Relaxed structures: TaNb6Pd

In TaNb6Pd, every Pd atom was replaced by Zn, Ag or Au. Each began in the structure of TaNb6Pd, and the atoms and the lattice relaxed within its symmetry.

TaNb6Pd (Pm-3), relaxed in PBEsol (our DFT code):
{"group": "Pm-3", "cell": {"a": 5.184}, "sites": [["Nb", "6f", 0, 0.5, 0.2501], ["Pd", "1b", 0.5, 0.5, 0.5], ["Ta", "1a", 0, 0, 0]]}

TaNb6Pd (Pm-3), relaxed in BEEF-vdW (VASP):
{"group": "Pm-3", "cell": {"a": 5.251}, "sites": [["Nb", "6f", 0, 0.5, 0.2495], ["Pd", "1b", 0.5, 0.5, 0.5], ["Ta", "1a", 0, 0, 0]]}

TaNb6Pd (Pm-3), relaxed in BLYP (VASP):
{"group": "Pm-3", "cell": {"a": 5.312}, "sites": [["Nb", "6f", 0, 0.5, 0.2488], ["Pd", "1b", 0.5, 0.5, 0.5], ["Ta", "1a", 0, 0, 0]]}

TaNb6Pd (Pm-3), relaxed in r2SCAN+SOC (our DFT code):
{"group": "Pm-3", "cell": {"a": 5.229}, "sites": [["Nb", "6f", 0, 0.5, 0.2498], ["Pd", "1b", 0.5, 0.5, 0.5], ["Ta", "1a", 0, 0, 0]]}

TaNb6Pd (Pm-3), relaxed in HSE06 (our DFT code):
{"group": "Pm-3", "cell": {"a": 5.215}, "sites": [["Nb", "6f", 0, 0.5, 0.25], ["Pd", "1b", 0.5, 0.5, 0.5], ["Ta", "1a", 0, 0, 0]]}

TaNb6Pd (Pm-3), relaxed in optB88-vdW (CP2K):
{"group": "Pm-3", "cell": {"a": 5.254}, "sites": [["Nb", "6f", 0, 0.5, 0.2496], ["Pd", "1b", 0.5, 0.5, 0.5], ["Ta", "1a", 0, 0, 0]]}

TaNb6Zn (Pm-3), relaxed in PBEsol (our DFT code):
{"group": "Pm-3", "cell": {"a": 5.173}, "sites": [["Nb", "6f", 0, 0.5, 0.2489], ["Ta", "1a", 0, 0, 0], ["Zn", "1b", 0.5, 0.5, 0.5]]}

TaNb6Zn (Pm-3), relaxed in BEEF-vdW (VASP):
{"group": "Pm-3", "cell": {"a": 5.24}, "sites": [["Nb", "6f", 0, 0.5, 0.2488], ["Ta", "1a", 0, 0, 0], ["Zn", "1b", 0.5, 0.5, 0.5]]}

TaNb6Zn (Pm-3), relaxed in BLYP (VASP):
{"group": "Pm-3", "cell": {"a": 5.301}, "sites": [["Nb", "6f", 0, 0.5, 0.2483], ["Ta", "1a", 0, 0, 0], ["Zn", "1b", 0.5, 0.5, 0.5]]}

TaNb6Zn (Pm-3), relaxed in r2SCAN+SOC (our DFT code):
{"group": "Pm-3", "cell": {"a": 5.217}, "sites": [["Nb", "6f", 0, 0.5, 0.2487], ["Ta", "1a", 0, 0, 0], ["Zn", "1b", 0.5, 0.5, 0.5]]}

TaNb6Zn (Pm-3), relaxed in HSE06 (our DFT code):
{"group": "Pm-3", "cell": {"a": 5.207}, "sites": [["Nb", "6f", 0, 0.5, 0.2481], ["Ta", "1a", 0, 0, 0], ["Zn", "1b", 0.5, 0.5, 0.5]]}

TaNb6Ag (Pm-3), relaxed in PBEsol (our DFT code):
{"group": "Pm-3", "cell": {"a": 5.208}, "sites": [["Ag", "1b", 0.5, 0.5, 0.5], ["Nb", "6f", 0, 0.5, 0.2475], ["Ta", "1a", 0, 0, 0]]}

TaNb6Ag (Pm-3), relaxed in BEEF-vdW (VASP):
{"group": "Pm-3", "cell": {"a": 5.277}, "sites": [["Ag", "1b", 0.5, 0.5, 0.5], ["Nb", "6f", 0, 0.5, 0.2471], ["Ta", "1a", 0, 0, 0]]}

TaNb6Ag (Pm-3), relaxed in BLYP (VASP):
{"group": "Pm-3", "cell": {"a": 5.339}, "sites": [["Ag", "1b", 0.5, 0.5, 0.5], ["Nb", "6f", 0, 0.5, 0.2462], ["Ta", "1a", 0, 0, 0]]}

TaNb6Ag (Pm-3), relaxed in r2SCAN+SOC (our DFT code):
{"group": "Pm-3", "cell": {"a": 5.253}, "sites": [["Ag", "1b", 0.5, 0.5, 0.5], ["Nb", "6f", 0, 0.5, 0.2472], ["Ta", "1a", 0, 0, 0]]}

TaNb6Ag (Pm-3), relaxed in HSE06 (our DFT code):
{"group": "Pm-3", "cell": {"a": 5.241}, "sites": [["Ag", "1b", 0.5, 0.5, 0.5], ["Nb", "6f", 0, 0.5, 0.2472], ["Ta", "1a", 0, 0, 0]]}

TaNb6Au (Pm-3), relaxed in PBEsol (our DFT code):
{"group": "Pm-3", "cell": {"a": 5.206}, "sites": [["Au", "1b", 0.5, 0.5, 0.5], ["Nb", "6f", 0, 0.5, 0.2477], ["Ta", "1a", 0, 0, 0]]}

TaNb6Au (Pm-3), relaxed in BEEF-vdW (VASP):
{"group": "Pm-3", "cell": {"a": 5.272}, "sites": [["Au", "1b", 0.5, 0.5, 0.5], ["Nb", "6f", 0, 0.5, 0.2473], ["Ta", "1a", 0, 0, 0]]}

TaNb6Au (Pm-3), relaxed in BLYP (VASP):
{"group": "Pm-3", "cell": {"a": 5.335}, "sites": [["Au", "1b", 0.5, 0.5, 0.5], ["Nb", "6f", 0, 0.5, 0.2464], ["Ta", "1a", 0, 0, 0]]}

TaNb6Au (Pm-3), relaxed in r2SCAN+SOC (our DFT code):
{"group": "Pm-3", "cell": {"a": 5.247}, "sites": [["Au", "1b", 0.5, 0.5, 0.5], ["Nb", "6f", 0, 0.5, 0.2475], ["Ta", "1a", 0, 0, 0]]}

TaNb6Au (Pm-3), relaxed in HSE06 (our DFT code):
{"group": "Pm-3", "cell": {"a": 5.236}, "sites": [["Au", "1b", 0.5, 0.5, 0.5], ["Nb", "6f", 0, 0.5, 0.2475], ["Ta", "1a", 0, 0, 0]]}

TaNb6Au (Pm-3), relaxed in optB88-vdW (CP2K):
{"group": "Pm-3", "cell": {"a": 5.275}, "sites": [["Au", "1b", 0.5, 0.5, 0.5], ["Nb", "6f", 0, 0.5, 0.2474], ["Ta", "1a", 0, 0, 0]]}
